Relaxed structures: CoFe

The outermost plane of Fe on both faces of a (110) film of CoFe was replaced by Mn, Ru or Pt. The film has 8 atoms in its cell. They relaxed, at the in-plane lattice that an earlier step gave it.

A (110) film of CoFe, about 8 Å thick, spin-polarized, relaxed in PBEsol (VASP):
8
Lattice="2.7972 0 0 0 3.9558 0 0 0 18.9352" pbc="T T F"
Fe 0 1.978 6.472
Co 1.399 0 6.608
Fe 0 0 8.473
Co 1.399 1.978 8.464
Co 1.399 0 10.471
Fe 0 1.978 10.462
Co 1.399 1.978 12.327
Fe 0 0 12.464

A (110) film of CoFe, about 8 Å thick, with Mn for the outermost Fe, spin-polarized, relaxed in PBEsol (VASP):
8
Lattice="2.7972 0 0 0 3.9558 0 0 0 18.9921" pbc="T T F"
Mn 0 1.978 6.457
Co 1.399 0 6.638
Fe 0 0 8.498
Co 1.399 1.978 8.516
Co 1.399 0 10.476
Fe 0 1.978 10.494
Co 1.399 1.978 12.355
Mn 0 0 12.535

A (110) film of CoFe, about 8 Å thick, with Ru for the outermost Fe, spin-polarized, relaxed in PBEsol (VASP):
8
Lattice="2.7972 0 0 0 3.9558 0 0 0 18.9921" pbc="T T F"
Ru 0 1.978 6.362
Co 1.399 0 6.624
Fe 0 0 8.51
Co 1.399 1.978 8.479
Co 1.399 0 10.513
Fe 0 1.978 10.483
Co 1.399 1.978 12.368
Ru 0 0 12.63

A (110) film of CoFe, about 8 Å thick, with Pt for the outermost Fe, spin-polarized, relaxed in PBEsol (VASP):
8
Lattice="2.7972 0 0 0 3.9558 0 0 0 18.9921" pbc="T T F"
Co 1.399 0 6.433
Pt 0 1.978 6.473
Fe 0 0 8.394
Co 1.399 1.978 8.633
Co 1.399 0 10.359
Fe 0 1.978 10.598
Pt 0 0 12.519
Co 1.399 1.978 12.559
